Relaxed structures: ZnV2O4

One point defect at a time was put into ZnV2O4: O vacancy (site 2 of 4); O vacancy (site 4 of 4). The perfect cell has 28 atoms. Its lattice was held, and the atoms relaxed.

A neutral O vacancy (site 2 of 4) in ZnV2O4 (R3m), 28-atom cell, spin-polarized, relaxed in r2SCAN:
27
Lattice="-2.9412 -5.0944 0 5.8825 0 0 -2.9412 -1.6981 9.8652" pbc="T T T"
Zn 2.941 -1.698 0.632
O 2.941 -3.522 1.28
O 1.362 -0.786 1.28
O 4.521 -0.786 1.28
O 0 -3.396 1.356
V -1.517 -4.272 2.461
V 1.517 -4.272 2.461
V 0 -1.644 2.461
O -2.941 -5.094 3.591
O 0 -5.036 3.627
O -1.42 -2.576 3.627
O 1.42 -2.576 3.627
V 2.941 -1.698 4.342
Zn 0 -3.396 4.908
Zn -2.941 -5.094 5.593
O -1.365 -4.184 6.258
O 1.365 -4.184 6.258
O 0 -1.82 6.258
V 0 -5.088 7.367
V -1.465 -2.551 7.367
V 1.465 -2.551 7.367
O -4.459 -5.971 8.496
O -1.423 -5.971 8.496
O 0 -3.396 8.495
O -2.941 -3.341 8.496
V -2.941 -5.094 9.259
Zn 2.941 -1.698 9.84

A neutral O vacancy (site 2 of 4) in ZnV2O4 (R3m), 28-atom cell, spin-polarized, relaxed in PBEsol:
27
Lattice="-2.92 -5.0576 0 5.8401 0 0 -2.92 -1.6859 9.8579" pbc="T T T"
Zn 2.92 -1.686 0.611
O 2.92 -3.495 1.308
O 0 -3.372 1.335
O 1.353 -0.781 1.308
O 4.487 -0.781 1.308
V -1.492 -4.233 2.465
V 1.492 -4.233 2.465
V 0 -1.649 2.465
O -2.92 -5.058 3.592
O 0 -5.027 3.613
O -1.434 -2.544 3.613
O 1.434 -2.544 3.613
V 2.92 -1.686 4.371
Zn 0 -3.372 4.916
Zn -2.92 -5.058 5.583
O -1.356 -4.155 6.249
O 1.356 -4.155 6.249
O 0 -1.805 6.249
V 0 -5.076 7.346
V -1.476 -2.52 7.346
V 1.476 -2.52 7.346
O -4.411 -5.918 8.49
O -1.429 -5.918 8.49
O 0 -3.372 8.475
O -2.92 -3.336 8.49
V -2.92 -5.058 9.255
Zn 2.92 -1.686 9.834

A neutral O vacancy (site 4 of 4) in ZnV2O4 (R3m), 28-atom cell, spin-polarized, relaxed in r2SCAN:
27
Lattice="-2.9412 -5.0944 0 5.8825 0 0 -2.9412 -1.6981 9.8652" pbc="T T T"
Zn 0.029 -0.017 0.016
Zn 2.962 -1.71 0.639
O 0.006 -3.4 1.333
O 1.398 -0.807 1.326
O 2.983 -3.523 1.369
O 4.542 -0.822 1.369
V -1.438 -4.261 2.462
V 1.514 -4.27 2.497
V 0.03 -1.718 2.462
O -2.865 -5.139 3.562
O 0.046 -5.061 3.578
O 1.465 -2.603 3.578
V 2.911 -1.681 4.318
Zn -0.6 -3.05 4.72
Zn -2.941 -5.094 5.56
O -1.348 -4.193 6.231
O 0.016 -1.831 6.231
O 1.412 -4.212 6.342
O 2.988 -1.725 6.258
V 0.029 -5.065 7.343
V 1.459 -2.587 7.343
V -1.436 -2.567 7.417
O -1.392 -5.989 8.495
O -0.007 -3.392 8.501
O -4.465 -5.98 8.563
O -2.936 -3.332 8.563
V -2.921 -5.106 9.23
